Relaxed structures: V2MoAu

Films of V2MoAu were cut with (001), (100) or (101) faces. Each has the bulk's composition, and bare surfaces. Indices refer to the conventional cell of the ordered crystal (P4/nmm). The in-plane lattice was held at the bulk's, and all atoms relaxed.

V2MoAu (P4/nmm), relaxed in PBEsol:
{"group": "P4/nmm", "origin": 2, "cell": {"a": 3.078, "c": 12.284}, "sites": [["Au", "2c", 0.25, 0.25, 0.4242], ["Mo", "2c", 0.25, 0.25, 0.1815], ["V", "2c", 0.25, 0.25, 0.7037], ["V", "2c", 0.25, 0.25, 0.9373]]}

The (001) surface of V2MoAu (P4/nmm), 12.3 Å film, relaxed in r2SCAN:
8
Lattice="3.0968 0 0 0 3.0968 0 0 0 23.4203" pbc="T T F"
Au 1.548 0 6.432
V 0 1.548 8.05
Mo 1.548 0 9.458
V 0 1.548 10.944
V 1.548 0 12.476
Mo 0 1.548 13.963
V 1.548 0 15.37
Au 0 1.548 16.988

The (001) surface of V2MoAu (P4/nmm), 12.3 Å film, relaxed in PBEsol:
8
Lattice="3.078 0 0 0 3.078 0 0 0 23.4203" pbc="T T F"
Au 1.539 0 6.48
V 0 1.539 8.073
Mo 1.539 0 9.481
V 0 1.539 10.948
V 1.539 0 12.472
Mo 0 1.539 13.939
V 1.539 0 15.347
Au 0 1.539 16.94

The (100) surface of V2MoAu (P4/nmm), 9.2 Å film, relaxed in r2SCAN:
24
Lattice="3.0968 0 0 0 12.4027 0 0 0 20.6956" pbc="T T F"
Au 1.548 7.126 6.322
V 1.548 3.168 6.474
V 1.548 0.779 6.656
Mo 1.548 10.104 6.674
Au 0 5.119 7.671
V 0 8.681 7.826
Mo 0 2.208 8.094
V 0 11.572 8.141
Au 1.548 7.015 9.464
V 1.548 0.728 9.594
V 1.548 3.84 9.61
Mo 1.548 10.036 9.604
Mo 0 2.366 11.092
V 0 8.563 11.086
V 0 11.675 11.101
Au 0 5.387 11.231
V 1.548 0.831 12.555
Mo 1.548 10.194 12.602
V 1.548 3.722 12.87
Au 1.548 7.284 13.024
Mo 0 2.299 14.022
V 0 11.624 14.04
V 0 9.234 14.221
Au 0 5.276 14.374

The (100) surface of V2MoAu (P4/nmm), 9.2 Å film, relaxed in PBEsol:
24
Lattice="3.078 0 0 0 12.284 0 0 0 20.6956" pbc="T T F"
Au 1.539 7.055 6.336
V 1.539 3.16 6.512
V 1.539 0.768 6.69
Mo 1.539 10.003 6.687
Au 0 5.091 7.692
V 0 8.586 7.839
Mo 0 2.2 8.122
V 0 11.464 8.152
Au 1.539 6.929 9.456
V 1.539 0.728 9.603
V 1.539 3.818 9.62
Mo 1.539 9.94 9.594
Mo 0 2.344 11.102
V 0 8.466 11.075
V 0 11.556 11.093
Au 0 5.355 11.24
V 1.539 0.82 12.544
Mo 1.539 10.084 12.574
V 1.539 3.698 12.856
Au 1.539 7.193 13.003
Mo 0 2.281 14.008
V 0 11.516 14.006
V 0 9.124 14.184
Au 0 5.229 14.36

The (101) surface of V2MoAu (P4/nmm), 9.0 Å film, relaxed in r2SCAN:
24
Lattice="12.7835 0 0 0 3.0968 0 0 0 21.5488" pbc="T T F"
Mo 10.427 0 6.669
Au 4.865 1.548 6.682
V 8.736 1.548 7.381
V 0.608 0 7.507
V 3.091 0 7.914
Au 6.629 0 8.367
V 11.381 1.548 8.462
Mo 1.547 1.548 9.228
Mo 9.447 0 9.402
Au 4.434 1.548 9.782
V 12.429 0 10.268
V 7.55 1.548 10.439
V 2.589 0 11.11
V 10.494 1.548 11.281
Au 5.706 0 11.767
Mo 0.692 1.548 12.147
Mo 8.592 0 12.32
V 11.542 0 13.087
Au 3.511 1.548 13.182
V 7.049 1.548 13.635
V 9.532 1.548 14.042
V 1.404 0 14.168
Au 5.274 0 14.867
Mo 12.496 1.548 14.88

The (101) surface of V2MoAu (P4/nmm), 9.0 Å film, relaxed in PBEsol:
24
Lattice="12.6638 0 0 0 3.078 0 0 0 21.5488" pbc="T T F"
Mo 10.373 0 6.709
Au 4.873 1.539 6.699
V 8.667 1.539 7.409
V 0.584 0 7.548
V 3.119 0 7.938
Au 6.583 0 8.389
V 11.29 1.539 8.494
Mo 1.56 1.539 9.24
Mo 9.365 0 9.406
Au 4.451 1.539 9.758
V 12.334 0 10.278
V 7.442 1.539 10.471
V 2.602 0 11.078
V 10.375 1.539 11.271
Au 5.594 0 11.791
Mo 0.679 1.539 12.143
Mo 8.485 0 12.309
V 11.419 0 13.055
Au 3.462 1.539 13.16
V 6.926 1.539 13.611
V 9.461 1.539 14
V 1.377 0 14.14
Mo 12.336 1.539 14.84
Au 5.172 0 14.85
